Relaxed structures: CsPbIBr2

In CsPbIBr2, every Cs atom was replaced by Rb or Tl. Each began in the structure of CsPbIBr2, and the atoms and the lattice relaxed within its symmetry.

CsPbIBr2 (Cmc21), relaxed in HSE06 (VASP):
{"group": "Cmc2_1", "cell": {"a": 4.654, "b": 16.03, "c": 11.445}, "sites": [["Br", "4a", 0, 0.0649, 0.2439], ["Br", "4a", 0, 0.3634, 0.4518], ["Cs", "4a", 0, 0.2612, 0.7528], ["I", "4a", 0, 0.3777, 0.0534], ["Pb", "4a", 0, 0.0131, 0.9981]]}

CsPbIBr2 (Cmc21), relaxed in AM05 (SIESTA):
{"group": "Cmc2_1", "cell": {"a": 4.641, "b": 15.687, "c": 11.474}, "sites": [["Br", "4a", 0, 0.0639, 0.2468], ["Br", "4a", 0, 0.3599, 0.4547], ["Cs", "4a", 0, 0.2616, 0.7525], ["I", "4a", 0, 0.3744, 0.0496], ["Pb", "4a", 0, 0.0131, 0.9964]]}

RbPbIBr2 (Cmc21), relaxed in PBEsol (VASP):
{"group": "Cmc2_1", "cell": {"a": 4.517, "b": 14.964, "c": 11.174}, "sites": [["Br", "4a", 0, 0.0711, 0.2468], ["Br", "4a", 0, 0.3545, 0.4492], ["I", "4a", 0, 0.3676, 0.0547], ["Pb", "4a", 0, 0.0125, 0.9951], ["Rb", "4a", 0, 0.2603, 0.7543]]}

RbPbIBr2 (Cmc21), relaxed in r2SCAN (VASP):
{"group": "Cmc2_1", "cell": {"a": 4.582, "b": 15.22, "c": 11.283}, "sites": [["Br", "4a", 0, 0.0717, 0.2455], ["Br", "4a", 0, 0.3563, 0.4477], ["I", "4a", 0, 0.3689, 0.0564], ["Pb", "4a", 0, 0.0124, 0.9956], ["Rb", "4a", 0, 0.2602, 0.7548]]}

RbPbIBr2 (Cmc21), relaxed in AM05 (SIESTA):
{"group": "Cmc2_1", "cell": {"a": 4.588, "b": 15.258, "c": 11.296}, "sites": [["Br", "4a", 0, 0.072, 0.247], ["Br", "4a", 0, 0.3558, 0.4512], ["I", "4a", 0, 0.3691, 0.0526], ["Pb", "4a", 0, 0.0128, 0.9958], ["Rb", "4a", 0, 0.2617, 0.7535]]}

TlPbIBr2 (Cmc21), relaxed in PBEsol (VASP):
{"group": "Cmc2_1", "cell": {"a": 4.451, "b": 14.462, "c": 11.025}, "sites": [["Br", "4a", 0, 0.0806, 0.2457], ["Br", "4a", 0, 0.3567, 0.4413], ["I", "4a", 0, 0.3562, 0.0578], ["Pb", "4a", 0, 0.0081, 0.9942], ["Tl", "4a", 0, 0.2571, 0.761]]}

TlPbIBr2 (Cmc21), relaxed in r2SCAN (VASP):
{"group": "Cmc2_1", "cell": {"a": 4.531, "b": 14.781, "c": 11.19}, "sites": [["Br", "4a", 0, 0.0787, 0.245], ["Br", "4a", 0, 0.3575, 0.4428], ["I", "4a", 0, 0.3604, 0.058], ["Pb", "4a", 0, 0.0096, 0.9942], ["Tl", "4a", 0, 0.2597, 0.7599]]}

TlPbIBr2 (Cmc21), relaxed in AM05 (SIESTA):
{"group": "Cmc2_1", "cell": {"a": 4.516, "b": 14.821, "c": 11.139}, "sites": [["Br", "4a", 0, 0.0808, 0.2459], ["Br", "4a", 0, 0.3552, 0.4467], ["I", "4a", 0, 0.3606, 0.0548], ["Pb", "4a", 0, 0.0103, 0.9938], ["Tl", "4a", 0, 0.2604, 0.7589]]}

TlPbIBr2 (Cmc21), held on the lattice of CsPbIBr2, relaxed in HSE06 (VASP):
{"group": "Cmc2_1", "cell": {"a": 4.655, "b": 16.03, "c": 11.444}, "sites": [["Br", "4a", 0, 0.0748, 0.2405], ["Br", "4a", 0, 0.3643, 0.4471], ["I", "4a", 0, 0.376, 0.0483], ["Pb", "4a", 0, 0.0146, 0.9932], ["Tl", "4a", 0, 0.2818, 0.7709]]}

TlPbIBr2 (Cmc21), held on the lattice of CsPbIBr2, relaxed in PBEsol (VASP):
{"group": "Cmc2_1", "cell": {"a": 4.566, "b": 15.379, "c": 11.366}, "sites": [["Br", "4a", 0, 0.078, 0.2441], ["Br", "4a", 0, 0.3676, 0.4403], ["I", "4a", 0, 0.3626, 0.0512], ["Pb", "4a", 0, 0.0076, 0.9936], ["Tl", "4a", 0, 0.2715, 0.7708]]}

TlPbIBr2 (Cmc21), held on the lattice of CsPbIBr2, relaxed in r2SCAN (VASP):
{"group": "Cmc2_1", "cell": {"a": 4.632, "b": 15.702, "c": 11.505}, "sites": [["Br", "4a", 0, 0.0761, 0.2421], ["Br", "4a", 0, 0.3652, 0.4471], ["I", "4a", 0, 0.3669, 0.0511], ["Pb", "4a", 0, 0.0104, 0.9956], ["Tl", "4a", 0, 0.274, 0.7642]]}

TlPbIBr2 (Cmc21), held on the lattice of CsPbIBr2, relaxed in AM05 (SIESTA):
{"group": "Cmc2_1", "cell": {"a": 4.642, "b": 15.684, "c": 11.474}, "sites": [["Br", "4a", 0, 0.0672, 0.2543], ["Br", "4a", 0, 0.3877, 0.468], ["I", "4a", 0, 0.3435, 0.0465], ["Pb", "4a", 0, 0.0096, 0.5092], ["Tl", "4a", 0, 0.2889, 0.7221]]}
